Relaxed structures from a DFT study of InGaZnO4 (R3m) with Hf on 6.25% of the In sites (7.7×10²⁰ cm⁻³); crystal with Ga and Zn in separate layers, periodic array of neutral dopants, at the undoped r2SCAN lattice

They can include metastable forms, forms that only their symmetry keeps from distorting, and reference structures, such as a clean host or a free molecule. Many lattices were held, and may come from another functional.

A doped cell (16 Ga, 1 Hf, 15 In, 64 O and 16 Zn atoms), relaxed in r2SCAN on the undoped crystal's lattice:
112
Lattice="-6.6213 3.8228 8.5883 6.6213 3.8228 8.5883 0 7.6456 -8.5883" pbc="T T T"
O -0.006 7.638 -6.067
O 0.002 3.826 -4.11
O -1.705 6.719 -4.1
O 1.653 6.687 -4.11
O -3.311 9.5 -4.1
O -0.026 9.542 -4.093
O 3.311 9.548 -4.112
In 0.017 7.642 -3.034
O -0.016 5.744 -1.987
O -1.757 8.542 -2.007
O 1.65 8.606 -1.981
Zn -3.311 5.742 -0.011
Zn 0 5.734 -0.007
Zn -4.959 8.598 -0.011
Zn -1.662 8.598 -0.011
Zn 1.66 8.603 -0.015
O -1.663 4.775 0.54
O 0 7.654 0.54
O -4.973 10.508 0.54
O -1.648 10.508 0.54
O 1.668 10.52 0.547
O 4.953 10.52 0.547
O -0.005 1.909 0.558
O 1.656 4.778 0.553
O -3.311 7.646 0.555
O 3.311 7.651 0.558
Ga -0.006 1.908 2.527
O -1.665 2.866 2.521
O 1.648 2.863 2.522
Ga -1.659 4.781 2.52
Ga 1.653 4.78 2.522
O -3.311 5.735 2.503
O -0.006 5.738 2.495
O 3.311 5.743 2.522
Ga -3.311 7.646 2.527
Ga -0.004 7.647 2.52
Ga 3.311 7.653 2.527
O -4.965 8.601 2.503
O -1.656 8.601 2.503
O 1.652 8.61 2.521
O 4.97 8.61 2.521
Ga -4.965 10.508 2.52
Ga -1.656 10.508 2.52
Ga 1.653 10.512 2.5
Ga 4.968 10.512 2.5
O -3.311 11.462 2.495
O 0.006 11.461 2.521
O 3.311 11.468 2.575
O -4.963 4.778 4.478
O -1.659 4.778 4.478
O 1.647 4.783 4.476
O 4.974 4.783 4.476
O -3.311 7.646 4.48
O -0.002 7.649 4.478
O 3.311 7.676 4.495
O -1.653 10.51 4.478
O 1.705 10.541 4.488
O 0.026 13.365 4.495
In 1.656 2.867 5.536
In 3.311 5.734 5.536
Hf 3.311 11.468 5.481
In -1.65 2.883 5.555
In -3.311 5.738 5.552
In -0.002 5.735 5.55
In -4.962 8.599 5.552
In -1.659 8.599 5.552
In 1.644 8.588 5.555
In 4.977 8.588 5.555
In -3.311 11.466 5.55
In -0.017 11.465 5.555
O -3.311 3.804 6.602
O 0.001 3.816 6.608
O 3.311 3.823 6.587
O -4.969 6.688 6.61
O -1.653 6.688 6.61
O 1.662 6.692 6.608
O 4.959 6.692 6.608
O -3.311 9.56 6.61
O 0.016 9.567 6.602
O 3.311 9.675 6.581
O -1.65 12.429 6.608
O 1.757 12.365 6.581
Zn 3.311 3.823 8.54
Zn -3.311 3.823 8.582
Zn 0.003 3.826 8.573
Zn -4.968 6.689 8.579
Zn -1.653 6.689 8.579
Zn 1.654 6.685 8.573
Zn 4.967 6.685 8.573
Zn -3.311 9.559 8.579
Zn 0 9.557 8.582
Zn -1.66 12.426 8.573
O -3.311 5.735 9.141
O 0.005 5.732 9.146
O 3.311 5.72 9.135
O -1.656 8.601 9.141
O 1.663 8.598 9.128
O 0 11.477 9.128
Ga -3.311 5.732 11.11
Ga 0.006 5.731 11.115
Ga 3.311 5.736 11.088
O -1.648 6.685 11.11
O 1.665 6.689 11.109
Ga -1.653 8.603 11.11
Ga 1.659 8.604 11.108
O 0.006 9.56 11.083
Ga 0.004 11.47 11.108
In -1.656 6.69 14.125
In 1.65 6.706 14.143
In 0.002 9.558 14.139
O -0.001 7.639 15.196
Zn -0.003 7.649 17.162
